Relaxed structures: TaPd2

Films of TaPd2 with (010) faces were cut to different thicknesses. Each has the bulk's composition, and bare surfaces. The in-plane lattice was held at the bulk's, and all atoms relaxed.

The (010) surface of TaPd2 (Immm), 3.8 Å film, relaxed in r2SCAN:
6
Lattice="8.4432 0 0 0 2.8912 0 0 0 14.9172" pbc="T T F"
Pd 2.022 1.446 6.144
Pd 6.421 1.446 6.144
Ta 0 0 7.376
Ta 4.222 1.446 7.541
Pd 2.199 0 8.773
Pd 6.244 0 8.773

The (010) surface of TaPd2 (Immm), 3.8 Å film, relaxed in PBEsol:
6
Lattice="8.3768 0 0 0 2.8527 0 0 0 14.9172" pbc="T T F"
Pd 2.004 1.426 6.15
Pd 6.373 1.426 6.15
Ta 0 0 7.375
Ta 4.188 1.426 7.542
Pd 2.184 0 8.768
Pd 6.192 0 8.768

The (010) surface of TaPd2 (Immm), 5.8 Å film, relaxed in r2SCAN:
9
Lattice="8.4432 0 0 0 2.8912 0 0 0 16.8343" pbc="T T F"
Pd 1.42 1.446 6.514
Pd 7.023 1.446 6.514
Ta 4.222 1.446 6.616
Ta 0 0 8.417
Pd 2.82 0 8.417
Pd 5.624 0 8.417
Ta 4.222 1.446 10.219
Pd 1.42 1.446 10.32
Pd 7.023 1.446 10.32

The (010) surface of TaPd2 (Immm), 5.8 Å film, relaxed in PBEsol:
9
Lattice="8.3768 0 0 0 2.8527 0 0 0 16.8343" pbc="T T F"
Pd 1.417 1.426 6.517
Pd 6.96 1.426 6.517
Ta 4.188 1.426 6.603
Ta 0 0 8.417
Pd 2.806 0 8.417
Pd 5.57 0 8.417
Ta 4.188 1.426 10.232
Pd 1.417 1.426 10.318
Pd 6.96 1.426 10.318

The (010) surface of TaPd2 (Immm), 7.7 Å film, relaxed in r2SCAN:
12
Lattice="8.4432 0 0 0 2.8912 0 0 0 18.7515" pbc="T T F"
Pd 1.464 1.446 6.494
Pd 6.98 1.446 6.494
Ta 4.222 1.446 6.661
Ta 0 0 8.318
Pd 2.841 0 8.447
Pd 5.602 0 8.447
Pd 1.381 1.446 10.304
Pd 7.062 1.446 10.304
Ta 4.222 1.446 10.434
Ta 0 0 12.091
Pd 2.758 0 12.257
Pd 5.685 0 12.257

The (010) surface of TaPd2 (Immm), 7.7 Å film, relaxed in PBEsol:
12
Lattice="8.3768 0 0 0 2.8527 0 0 0 18.7515" pbc="T T F"
Pd 1.455 1.426 6.49
Pd 6.921 1.426 6.49
Ta 4.188 1.426 6.647
Ta 0 0 8.321
Pd 2.818 0 8.446
Pd 5.559 0 8.446
Pd 1.37 1.426 10.305
Pd 7.007 1.426 10.305
Ta 4.188 1.426 10.431
Ta 0 0 12.104
Pd 2.733 0 12.261
Pd 5.644 0 12.261

The (010) surface of TaPd2 (Immm), 9.6 Å film, relaxed in r2SCAN:
15
Lattice="8.4432 0 0 0 2.8912 0 0 0 20.6687" pbc="T T F"
Pd 1.449 1.446 6.505
Pd 6.994 1.446 6.505
Ta 4.222 1.446 6.654
Ta 0 0 8.355
Pd 2.823 0 8.441
Pd 5.621 0 8.441
Pd 1.373 1.446 10.334
Ta 4.222 1.446 10.334
Pd 7.07 1.446 10.334
Pd 2.823 0 12.227
Pd 5.621 0 12.227
Ta 0 0 12.313
Ta 4.222 1.446 14.015
Pd 1.449 1.446 14.164
Pd 6.994 1.446 14.164

The (010) surface of TaPd2 (Immm), 9.6 Å film, relaxed in PBEsol:
15
Lattice="8.3768 0 0 0 2.8527 0 0 0 20.6687" pbc="T T F"
Pd 1.442 1.426 6.495
Pd 6.935 1.426 6.495
Ta 4.188 1.426 6.637
Ta 0 0 8.352
Pd 2.801 0 8.436
Pd 5.576 0 8.436
Pd 1.366 1.426 10.334
Ta 4.188 1.426 10.334
Pd 7.011 1.426 10.334
Pd 2.801 0 12.233
Pd 5.576 0 12.233
Ta 0 0 12.316
Ta 4.188 1.426 14.032
Pd 1.442 1.426 14.173
Pd 6.935 1.426 14.173
